Relaxed structures: Co2PdNi2

Films of Co2PdNi2 with (110) faces were cut to different thicknesses. Each has the bulk's composition, and bare surfaces. The in-plane lattice was held at the bulk's, and all atoms relaxed.

The (110) surface of Co2PdNi2 (I4mm), 3.5 Å film, spin-polarized, relaxed in LDA:
10
Lattice="3.5437 0 0 -1.7718 8.7364 0 0 0 14.7734" pbc="T T F"
Pd 1.772 3.52 6.391
Ni 0 5.341 6.589
Co 1.772 6.994 6.628
Ni 0 8.681 6.606
Co 0 1.674 6.679
Co 1.772 1.674 8.095
Co 0 6.994 8.145
Ni 1.772 5.341 8.185
Ni 1.772 8.681 8.167
Pd 0 3.52 8.383

The (110) surface of Co2PdNi2 (I4mm), 5.3 Å film, spin-polarized, relaxed in LDA:
15
Lattice="3.5437 0 0 -1.7718 8.7364 0 0 0 16.5468" pbc="T T F"
Pd 1.772 3.495 6.334
Co 0 1.6 6.609
Ni 0 5.395 6.58
Co 1.772 7.002 6.628
Ni 0 8.71 6.656
Co 1.772 1.698 8.273
Pd 0 3.491 8.273
Ni 1.772 5.338 8.273
Co 0 6.995 8.273
Ni 1.772 8.699 8.273
Co 0 1.6 9.938
Co 1.772 7.002 9.919
Ni 0 8.71 9.891
Ni 0 5.395 9.966
Pd 1.772 3.495 10.213

The (110) surface of Co2PdNi2 (I4mm), 7.1 Å film, spin-polarized, relaxed in LDA:
20
Lattice="3.5437 0 0 -1.7718 8.7364 0 0 0 18.3202" pbc="T T F"
Pd 1.772 3.492 6.293
Co 0 1.576 6.61
Ni 0 5.42 6.579
Co 1.772 7.031 6.687
Ni 0 8.671 6.704
Co 1.772 1.691 8.196
Pd 0 3.492 8.2
Ni 1.772 5.336 8.262
Co 0 6.979 8.295
Ni 1.772 8.73 8.331
Co 1.772 6.979 10.025
Ni 0 8.73 9.989
Co 0 1.691 10.124
Pd 1.772 3.492 10.12
Ni 0 5.336 10.058
Co 0 7.031 11.633
Ni 1.772 8.671 11.616
Co 1.772 1.576 11.71
Ni 1.772 5.42 11.741
Pd 0 3.492 12.027
